Relaxed structures: AgCu4NiSn2

A uniaxial stress strained AgCu4NiSn2 along [010]. Positive strain is tensile. Indices refer to the conventional cell of the ordered crystal (Pmm2). The atoms and the rest of the lattice relaxed, so that the only stress is the imposed one.

AgCu4NiSn2 (Pmm2), relaxed in PBEsol (VASP):
{"group": "Pmm2", "cell": {"a": 4.323, "b": 5.552, "c": 4.779}, "sites": [["Ag", "1b", 0, 0.5, 0.6925], ["Cu", "2g", 0, 0.2327, 0.1563], ["Cu", "2h", 0.5, 0.2287, 0.8502], ["Ni", "1c", 0.5, 0, 0.3357], ["Sn", "1a", 0, 0, 0.6475], ["Sn", "1d", 0.5, 0.5, 0.3112]]}

AgCu4NiSn2 (Pmm2), -1% uniaxial strain along [010], relaxed in r2SCAN (VASP):
{"group": "Pmm2", "cell": {"a": 4.353, "b": 5.549, "c": 4.824}, "sites": [["Ag", "1b", 0, 0.5, 0.6928], ["Cu", "2g", 0, 0.2319, 0.1555], ["Cu", "2h", 0.5, 0.2276, 0.8515], ["Ni", "1c", 0.5, 0, 0.3383], ["Sn", "1a", 0, 0, 0.6465], ["Sn", "1d", 0.5, 0.5, 0.3084]]}

AgCu4NiSn2 (Pmm2), -1% uniaxial strain along [010], relaxed in PBEsol (VASP):
{"group": "Pmm2", "cell": {"a": 4.332, "b": 5.496, "c": 4.8}, "sites": [["Ag", "1b", 0, 0.5, 0.6921], ["Cu", "2g", 0, 0.2337, 0.1555], ["Cu", "2h", 0.5, 0.2298, 0.851], ["Ni", "1c", 0.5, 0, 0.3359], ["Sn", "1a", 0, 0, 0.6461], ["Sn", "1d", 0.5, 0.5, 0.3131]]}

AgCu4NiSn2 (Pmm2), -2% uniaxial strain along [010], relaxed in r2SCAN (VASP):
{"group": "Pmm2", "cell": {"a": 4.362, "b": 5.493, "c": 4.844}, "sites": [["Ag", "1b", 0, 0.5, 0.6926], ["Cu", "2g", 0, 0.2329, 0.1548], ["Cu", "2h", 0.5, 0.2288, 0.852], ["Ni", "1c", 0.5, 0, 0.3383], ["Sn", "1a", 0, 0, 0.6451], ["Sn", "1d", 0.5, 0.5, 0.3104]]}

AgCu4NiSn2 (Pmm2), -2% uniaxial strain along [010], relaxed in PBEsol (VASP):
{"group": "Pmm2", "cell": {"a": 4.342, "b": 5.44, "c": 4.821}, "sites": [["Ag", "1b", 0, 0.5, 0.6918], ["Cu", "2g", 0, 0.2348, 0.1547], ["Cu", "2h", 0.5, 0.2309, 0.8517], ["Ni", "1c", 0.5, 0, 0.3359], ["Sn", "1a", 0, 0, 0.6447], ["Sn", "1d", 0.5, 0.5, 0.3149]]}

AgCu4NiSn2 (Pmm2), -3% uniaxial strain along [010], relaxed in r2SCAN (VASP):
{"group": "Pmm2", "cell": {"a": 4.371, "b": 5.437, "c": 4.865}, "sites": [["Ag", "1b", 0, 0.5, 0.6925], ["Cu", "2g", 0, 0.2339, 0.154], ["Cu", "2h", 0.5, 0.2302, 0.8526], ["Ni", "1c", 0.5, 0, 0.3382], ["Sn", "1a", 0, 0, 0.6437], ["Sn", "1d", 0.5, 0.5, 0.3124]]}

AgCu4NiSn2 (Pmm2), -3% uniaxial strain along [010], relaxed in PBEsol (VASP):
{"group": "Pmm2", "cell": {"a": 4.351, "b": 5.385, "c": 4.842}, "sites": [["Ag", "1b", 0, 0.5, 0.6916], ["Cu", "2g", 0, 0.236, 0.1539], ["Cu", "2h", 0.5, 0.2322, 0.8524], ["Ni", "1c", 0.5, 0, 0.3358], ["Sn", "1a", 0, 0, 0.6432], ["Sn", "1d", 0.5, 0.5, 0.3168]]}

AgCu4NiSn2 (Pmm2), -3% uniaxial strain along [010], other dimensions held, relaxed in r2SCAN (VASP):
{"group": "Pmm2", "cell": {"a": 4.343, "b": 5.437, "c": 4.803}, "sites": [["Ag", "1b", 0, 0.5, 0.6911], ["Cu", "2g", 0, 0.2342, 0.1555], ["Cu", "2h", 0.5, 0.2305, 0.8508], ["Ni", "1c", 0.5, 0, 0.338], ["Sn", "1a", 0, 0, 0.6463], ["Sn", "1d", 0.5, 0.5, 0.3121]]}

AgCu4NiSn2 (Pmm2), -3% uniaxial strain along [010], other dimensions held, relaxed in PBEsol (VASP):
{"group": "Pmm2", "cell": {"a": 4.322, "b": 5.385, "c": 4.778}, "sites": [["Ag", "1b", 0, 0.5, 0.69], ["Cu", "2g", 0, 0.2361, 0.1554], ["Cu", "2h", 0.5, 0.2323, 0.8507], ["Ni", "1c", 0.5, 0, 0.336], ["Sn", "1a", 0, 0, 0.6459], ["Sn", "1d", 0.5, 0.5, 0.316]]}
